Relaxed structures: VSn2

The amount of Sb in VSn2 was varied, by putting it in place of one Sn atom (site 2 of 2) in cells of 36 and 12 atoms. In each cell the atoms and the lattice relaxed.

VSn2 (Fddd), relaxed in LDA (CP2K):
{"group": "Fddd", "origin": 2, "cell": {"a": 5.394, "b": 9.29, "c": 18.342}, "sites": [["Sn", "16f", 0.125, 0.2911, 0.625], ["Sn", "16g", 0.125, 0.125, 0.0411], ["V", "16g", 0.125, 0.125, 0.4976]]}

Sb substituting for Sn (site 2 of 2) in VSn2 (Fddd), 12.5% Sb, relaxed in r2SCAN (our DFT code):
12
Lattice="2.7337 4.7219 0 -2.7151 4.7111 0 2.7244 0.0054 9.3737" pbc="T T T"
Sn 2.734 4.722 1.538
V 1.376 7.077 2.297
V 0.009 4.716 2.383
Sb 1.367 2.361 3.224
Sn 1.382 5.52 4.694
Sn 1.37 8.635 4.694
Sn 1.367 2.361 6.212
V 2.734 4.722 6.987
V 1.376 7.077 7.069
Sn 0.009 4.716 7.782
Sn 2.734 3.162 9.368
Sn 2.734 6.281 9.368

Sb substituting for Sn (site 2 of 2) in VSn2 (Fddd), 12.5% Sb, relaxed in PBE (our DFT code):
12
Lattice="2.7477 4.7539 0 -2.7296 4.7433 0 2.7387 0.0053 9.4402" pbc="T T T"
Sn 2.748 4.754 1.544
V 1.383 7.126 2.317
V 0.009 4.749 2.4
Sb 1.374 2.377 3.242
Sn 1.387 5.55 4.726
Sn 1.378 8.701 4.726
Sn 1.374 2.377 6.259
V 2.748 4.754 7.036
V 1.383 7.126 7.115
Sn 0.009 4.749 7.848
Sn 2.747 3.177 9.434
Sn 2.748 6.331 9.434

Sb substituting for Sn (site 2 of 2) in VSn2 (Fddd), 12.5% Sb, relaxed in LDA (CP2K):
12
Lattice="2.6868 4.6506 0 -2.6693 4.6405 0 2.6781 0.0051 9.2246" pbc="T T T"
Sn 2.687 4.651 1.501
V 0.009 4.646 2.345
V 1.352 6.971 2.264
Sb 1.343 2.325 3.167
Sn 1.358 5.428 4.618
Sn 1.346 8.514 4.618
Sn 1.343 2.325 6.123
V 2.687 4.651 6.877
V 1.352 6.971 6.953
Sn 0.009 4.646 7.668
Sn 2.687 3.107 9.219
Sn 2.687 6.195 9.219
